Relaxed structures: AuCuHgI4

In AuCuHgI4, a fraction x of the Au atoms was replaced by Na. Every composition used one cell of 14 atoms with 2 of these sites, and the atoms and the lattice relaxed.

AuCuHgI4 (P222), relaxed in PBE (VASP):
{"group": "P222", "cell": {"a": 6.222, "b": 6.438, "c": 6.484}, "sites": [["Au", "1g", 0, 0.5, 0.5], ["Cu", "1e", 0.5, 0.5, 0], ["Hg", "1a", 0, 0, 0], ["I", "4u", 0.2749, 0.2611, 0.7513]]}

NaCuHgI4 (P222), relaxed in PBE (VASP):
{"group": "P222", "cell": {"a": 6.37, "b": 6.371, "c": 7.165}, "sites": [["Cu", "1e", 0.5, 0.5, 0], ["Hg", "1a", 0, 0, 0], ["I", "4u", 0.2549, 0.2795, 0.2224], ["Na", "1f", 0.5, 0, 0.5]]}
